Relaxed structures: TaVC2

One point defect at a time was put into TaVC2: V vacancy; Ta vacancy; N interstitial. The perfect cell has 32 atoms. Its lattice was held, and the atoms relaxed.

A neutral V vacancy in TaVC2 (P4/mmm), 32-atom cell, relaxed in r2SCAN (VASP):
{"group": "I4/mmm", "cell": {"a": 8.691, "c": 8.654}, "sites": [["C", "4d", 0, 0.5, 0.25], ["C", "4e", 0, 0, 0.2597], ["C", "8f", 0.25, 0.25, 0.25], ["C", "8i", 0, 0.2546, 0], ["C", "8j", 0, 0.2504, 0.5], ["Ta", "16n", 0, 0.2474, 0.2497], ["V", "2b", 0, 0, 0.5], ["V", "4c", 0, 0.5, 0], ["V", "8h", 0.2386, 0.2386, 0]]}

A neutral V vacancy in TaVC2 (P4/mmm), 32-atom cell, relaxed in PBEsol (VASP):
{"group": "I4/mmm", "cell": {"a": 8.64, "c": 8.595}, "sites": [["C", "4d", 0, 0.5, 0.25], ["C", "4e", 0, 0, 0.258], ["C", "8f", 0.25, 0.25, 0.25], ["C", "8i", 0, 0.2538, 0], ["C", "8j", 0, 0.25, 0.5], ["Ta", "16n", 0, 0.2478, 0.2493], ["V", "2b", 0, 0, 0.5], ["V", "4c", 0, 0.5, 0], ["V", "8h", 0.2403, 0.2403, 0]]}

A neutral Ta vacancy in TaVC2 (P4/mmm), 32-atom cell, relaxed in r2SCAN (VASP):
{"group": "I4/mmm", "cell": {"a": 8.691, "c": 8.654}, "sites": [["C", "4d", 0, 0.5, 0.25], ["C", "4e", 0, 0, 0.2552], ["C", "8f", 0.25, 0.25, 0.25], ["C", "8i", 0, 0.2494, 0], ["C", "8j", 0, 0.249, 0.5], ["Ta", "2a", 0, 0, 0], ["Ta", "4c", 0, 0.5, 0], ["Ta", "8h", 0.2482, 0.2482, 0.5], ["V", "16n", 0, 0.2387, 0.2613]]}

A neutral Ta vacancy in TaVC2 (P4/mmm), 32-atom cell, relaxed in PBEsol (VASP):
{"group": "I4/mmm", "cell": {"a": 8.64, "c": 8.595}, "sites": [["C", "4d", 0, 0.5, 0.25], ["C", "4e", 0, 0, 0.2567], ["C", "8f", 0.25, 0.25, 0.25], ["C", "8i", 0, 0.2497, 0], ["C", "8j", 0, 0.2472, 0.5], ["Ta", "2a", 0, 0, 0], ["Ta", "4c", 0, 0.5, 0], ["Ta", "8h", 0.2481, 0.2481, 0.5], ["V", "16n", 0, 0.2394, 0.2594]]}

A neutral N interstitial in TaVC2 (P4/mmm), 32-atom cell, relaxed in r2SCAN (VASP):
{"group": "Fmm2", "cell": {"a": 12.291, "b": 12.291, "c": 8.654}, "sites": [["C", "8c", 0, 0.1245, 0.3701], ["C", "8c", 0, 0.1321, 0.8624], ["C", "8d", 0.1111, 0, 0.1296], ["C", "8d", 0.1259, 0, 0.6243], ["C", "16e", 0.1266, 0.2446, 0.6232], ["C", "16e", 0.2485, 0.1242, 0.8732], ["N", "4a", 0, 0, 0.0711], ["Ta", "8d", 0.1199, 0, 0.8696], ["Ta", "8d", 0.1304, 0, 0.3787], ["Ta", "16e", 0.1258, 0.2488, 0.873], ["V", "8c", 0, 0.115, 0.6122], ["V", "8c", 0, 0.1548, 0.1322], ["V", "16e", 0.2432, 0.1251, 0.6234]]}
